Relaxed structures: MnRh2In

In MnRh2In, one In atom in 8 was replaced by Zn or Pb. All runs used one cell of 32 atoms, in which the atoms and the lattice relaxed.

MnRh2In (Fm-3m), spin-polarized, not the ground state, relaxed in r2SCAN:
{"group": "Fm-3m", "cell": {"a": 6.25}, "sites": [["In", "4b", 0, 0, 0.5], ["Mn", "4a", 0, 0, 0], ["Rh", "8c", 0.25, 0.25, 0.25]]}

MnRh2In (Fm-3m), spin-polarized, not the ground state, relaxed in PBEsol:
{"group": "Fm-3m", "cell": {"a": 6.188}, "sites": [["In", "4b", 0, 0, 0.5], ["Mn", "4a", 0, 0, 0], ["Rh", "8c", 0.25, 0.25, 0.25]]}

MnRh2In (Fm-3m), spin-polarized, not the ground state, relaxed in r2SCAN+rVV10:
{"group": "Fm-3m", "cell": {"a": 6.225}, "sites": [["In", "4b", 0, 0, 0.5], ["Mn", "4a", 0, 0, 0], ["Rh", "8c", 0.25, 0.25, 0.25]]}

MnRh2In (Fm-3m), spin-polarized, not the ground state, relaxed in HSE06:
{"group": "Fm-3m", "cell": {"a": 6.273}, "sites": [["In", "4b", 0, 0, 0.5], ["Mn", "4a", 0, 0, 0], ["Rh", "8c", 0.25, 0.25, 0.25]]}

Zn substituting for In in MnRh2In (Fm-3m), 1 in 8, spin-polarized, not the ground state, relaxed in r2SCAN:
{"group": "Fm-3m", "cell": {"a": 12.449}, "sites": [["In", "4a", 0, 0, 0], ["In", "24d", 0, 0.25, 0.25], ["Mn", "8c", 0.25, 0.25, 0.25], ["Mn", "24e", 0, 0, 0.2517], ["Rh", "32f", 0.1222, 0.1222, 0.3778], ["Rh", "32f", 0.125, 0.125, 0.125], ["Zn", "4b", 0, 0, 0.5]]}

Zn substituting for In in MnRh2In (Fm-3m), 1 in 8, spin-polarized, not the ground state, relaxed in PBEsol:
{"group": "Fm-3m", "cell": {"a": 12.315}, "sites": [["In", "4a", 0, 0, 0], ["In", "24d", 0, 0.25, 0.25], ["Mn", "8c", 0.25, 0.25, 0.25], ["Mn", "24e", 0, 0, 0.2517], ["Rh", "32f", 0.1217, 0.1217, 0.3783], ["Rh", "32f", 0.125, 0.125, 0.125], ["Zn", "4b", 0, 0, 0.5]]}

Zn substituting for In in MnRh2In (Fm-3m), 1 in 8, spin-polarized, not the ground state, relaxed in r2SCAN+rVV10:
{"group": "Fm-3m", "cell": {"a": 12.397}, "sites": [["In", "4a", 0, 0, 0], ["In", "24d", 0, 0.25, 0.25], ["Mn", "8c", 0.25, 0.25, 0.25], ["Mn", "24e", 0, 0, 0.2516], ["Rh", "32f", 0.1222, 0.1222, 0.3778], ["Rh", "32f", 0.1251, 0.1251, 0.1251], ["Zn", "4b", 0, 0, 0.5]]}

Zn substituting for In in MnRh2In (Fm-3m), 1 in 8, spin-polarized, not the ground state, relaxed in HSE06:
{"group": "Fm-3m", "cell": {"a": 12.498}, "sites": [["In", "4a", 0, 0, 0], ["In", "24d", 0, 0.25, 0.25], ["Mn", "8c", 0.25, 0.25, 0.25], ["Mn", "24e", 0, 0, 0.2517], ["Rh", "32f", 0.1229, 0.1229, 0.3771], ["Rh", "32f", 0.1249, 0.1249, 0.1249], ["Zn", "4b", 0, 0, 0.5]]}

Pb substituting for In in MnRh2In (Fm-3m), 1 in 8, spin-polarized, not the ground state, relaxed in r2SCAN:
{"group": "Fm-3m", "cell": {"a": 12.525}, "sites": [["In", "4a", 0, 0, 0], ["In", "24d", 0, 0.25, 0.25], ["Mn", "8c", 0.25, 0.25, 0.25], ["Mn", "24e", 0, 0, 0.2479], ["Pb", "4b", 0, 0, 0.5], ["Rh", "32f", 0.1251, 0.1251, 0.1251], ["Rh", "32f", 0.1256, 0.1256, 0.3744]]}

Pb substituting for In in MnRh2In (Fm-3m), 1 in 8, spin-polarized, not the ground state, relaxed in PBEsol:
{"group": "Fm-3m", "cell": {"a": 12.406}, "sites": [["In", "4a", 0, 0, 0], ["In", "24d", 0, 0.25, 0.25], ["Mn", "8c", 0.25, 0.25, 0.25], ["Mn", "24e", 0, 0, 0.248], ["Pb", "4b", 0, 0, 0.5], ["Rh", "32f", 0.1251, 0.1251, 0.1251], ["Rh", "32f", 0.1258, 0.1258, 0.3742]]}

Pb substituting for In in MnRh2In (Fm-3m), 1 in 8, spin-polarized, not the ground state, relaxed in r2SCAN+rVV10:
{"group": "Fm-3m", "cell": {"a": 12.474}, "sites": [["In", "4a", 0, 0, 0], ["In", "24d", 0, 0.25, 0.25], ["Mn", "8c", 0.25, 0.25, 0.25], ["Mn", "24e", 0, 0, 0.248], ["Pb", "4b", 0, 0, 0.5], ["Rh", "32f", 0.1251, 0.1251, 0.1251], ["Rh", "32f", 0.1256, 0.1256, 0.3744]]}

Pb substituting for In in MnRh2In (Fm-3m), 1 in 8, spin-polarized, not the ground state, relaxed in HSE06:
{"group": "Fm-3m", "cell": {"a": 12.559}, "sites": [["In", "4a", 0, 0, 0], ["In", "24d", 0, 0.25, 0.25], ["Mn", "8c", 0.25, 0.25, 0.25], ["Mn", "24e", 0, 0, 0.2479], ["Pb", "4b", 0, 0, 0.5], ["Rh", "32f", 0.1252, 0.1252, 0.1252], ["Rh", "32f", 0.1253, 0.1253, 0.3747]]}
